Relaxed structures: Ta3Pd2

In Ta3Pd2, a fraction x of the Ta atoms was replaced by V. Every composition used one cell of 10 atoms with 6 of these sites, and the atoms and the lattice relaxed.

Ta5VPd4 (Cmmm), relaxed in PBEsol (our DFT code) (doubtful: it relaxed to a cell whose proportions differ from the given one's by over 8%):
{"group": "Cmmm", "cell": {"a": 4.567, "b": 15.297, "c": 4.566}, "sites": [["Pd", "4i", 0, 0.1966, 0], ["Pd", "4j", 0, 0.3015, 0.5], ["Ta", "2c", 0, 0.5, 0.5], ["Ta", "4i", 0, 0.396, 0], ["Ta", "4j", 0, 0.1037, 0.5], ["V", "2a", 0, 0, 0]]}

Ta5VPd4 (Cmmm), relaxed in r2SCAN+SOC (our DFT code):
{"group": "Cmmm", "cell": {"a": 4.583, "b": 15.459, "c": 4.582}, "sites": [["Pd", "4i", 0, 0.1959, 0], ["Pd", "4j", 0, 0.3021, 0.5], ["Ta", "2c", 0, 0.5, 0.5], ["Ta", "4i", 0, 0.3962, 0], ["Ta", "4j", 0, 0.1035, 0.5], ["V", "2a", 0, 0, 0]]}

TaV2Pd2 (Fmmm), relaxed in r2SCAN (our DFT code):
{"group": "Fmmm", "cell": {"a": 4.414, "b": 4.417, "c": 15.29}, "sites": [["Pd", "8i", 0, 0, 0.1927], ["Ta", "4a", 0, 0, 0], ["V", "8i", 0, 0, 0.396]]}

TaV2Pd2 (Fmmm), relaxed in PBEsol (our DFT code) (doubtful: it relaxed to a cell whose proportions differ from the given one's by over 8%):
{"group": "Fmmm", "cell": {"a": 4.403, "b": 4.405, "c": 15.051}, "sites": [["Pd", "8i", 0, 0, 0.1935], ["Ta", "4a", 0, 0, 0], ["V", "8i", 0, 0, 0.3965]]}

TaV2Pd2 (Fmmm), relaxed in BEEF-vdW (VASP):
{"group": "Fmmm", "cell": {"a": 4.453, "b": 4.455, "c": 15.498}, "sites": [["Pd", "8i", 0, 0, 0.1921], ["Ta", "4a", 0, 0, 0], ["V", "8i", 0, 0, 0.3985]]}

TaV2Pd2 (Fmmm), relaxed in r2SCAN+SOC (our DFT code):
{"group": "Fmmm", "cell": {"a": 4.415, "b": 4.416, "c": 15.276}, "sites": [["Pd", "8i", 0, 0, 0.1927], ["Ta", "4a", 0, 0, 0], ["V", "8i", 0, 0, 0.3961]]}

TaV2Pd2 (Fmmm), relaxed in HSE06 (our DFT code):
{"group": "Fmmm", "cell": {"a": 4.378, "b": 4.381, "c": 15.481}, "sites": [["Pd", "8i", 0, 0, 0.1915], ["Ta", "4a", 0, 0, 0], ["V", "8i", 0, 0, 0.3956]]}

TaV5Pd4 (Cmmm), relaxed in PBEsol (our DFT code) (doubtful: it relaxed to a cell whose proportions differ from the given one's by over 8%):
{"group": "Cmmm", "cell": {"a": 4.314, "b": 15.182, "c": 4.314}, "sites": [["Pd", "4i", 0, 0.1923, 0], ["Pd", "4j", 0, 0.3099, 0.5], ["Ta", "2a", 0, 0, 0], ["V", "2c", 0, 0.5, 0.5], ["V", "4i", 0, 0.4019, 0], ["V", "4j", 0, 0.0983, 0.5]]}

TaV5Pd4 (Cmmm), relaxed in r2SCAN+SOC (our DFT code):
{"group": "Cmmm", "cell": {"a": 4.329, "b": 15.383, "c": 4.329}, "sites": [["Pd", "4i", 0, 0.1917, 0], ["Pd", "4j", 0, 0.3105, 0.5], ["Ta", "2a", 0, 0, 0], ["V", "2c", 0, 0.5, 0.5], ["V", "4i", 0, 0.4016, 0], ["V", "4j", 0, 0.0986, 0.5]]}
